MnPd6In (P4/mmm)

The starting structure is a calculated one, made by putting other elements into a structure from the Materials Project or the Crystallography Open Database and relaxing it with the learned potential PET-OMat.

How was it computed?
VASP relaxed the cell in PBEsol, with PBE PAW potentials (Mn_pv, Pd, In_d), a 500 eV cutoff, Gaussian smearing of 0.1 eV. A copy was also relaxed with the machine-learned potential SevenNet-0.

Computing times, on virtual CPUs of a shared AMD EPYC server
Method | k-points | One run
PBEsol (VASP) | 9×9×5 | not given
MS-B86bl (VASP) | 9×9×5 | not given
MS2 (VASP) | 9×9×5 | not given
SevenNet-0 | n/a | under 1 s on 1 CPU
PBEsol+DMFT (w2dynamics) | 10×10×6 | 17 min on 16 CPUs
One run is the wall time to compute the 8-atom cell from scratch, at fixed geometry with those k-points, plus any analysis of its bands, orbitals and charges, which differs between methods. DMFT's k-points and times are for primitive cells, which can have fewer atoms, and one run covers its bands and all the iterations of its loop.

The formation energy's elemental references include antiferromagnetic fcc Mn. The anisotropy is the energy with the spins across an axis, as a mean over such directions, less that with them along it. Here that axis is the crystal's main axis of symmetry. It is the spin-orbit part alone, with no dipolar or shape energy, for a perfectly ordered crystal at 0 K, from the magnetic force theorem on a finer k-mesh than the one listed (in the first method, 17×17×8). In tests on 17 metals, PBEsol gave the measured sign for 16, but came within a factor of two for only 10. The spins were started parallel, and another order may lie lower.

Where are the atoms?
{"space_group": "P4/mmm (No. 123)", "abc_angstrom": [3.918, 3.918, 7.78], "angles": [90, 90, 90], "sites": [["Mn", "1a", 0, 0, 0], ["Pd", "1c", 0.5, 0.5, 0], ["Pd", "1d", 0.5, 0.5, 0.5], ["Pd", "4i", 0, 0.5, 0.2409], ["In", "1b", 0, 0, 0.5]]}

What does the calculation predict?
Property | PBEsol | SevenNet-0
Formation energy (eV/atom) | −0.317 | −0.336
Spin moment per atom (μB) | 0.51 | n/a
Volume per atom (Å³) | 14.93 | 15.93
Magnetocrystalline anisotropy (positive for an easy axis), in meV/atom | 0.001 | n/a

It has no band gap in PBEsol, and the states at the Fermi level are mainly Pd d. Dynamical mean-field theory (PBEsol+DMFT in w2dynamics; U = 6 eV and J = 0.76 eV on Mn d; U = 5.1 eV and J = 0.7 eV on Pd d) describes the paramagnet at 600 K. Such results depend on U and J. The paramagnet is a metal whose carriers scatter off the localised d electrons of Mn, so no mass enhancement is given. It has unscreened d moments of up to 4.1 μB.

What is known of its stability?
At 0 K, SevenNet-0 finds no imaginary vibration in a supercell of 32 atoms.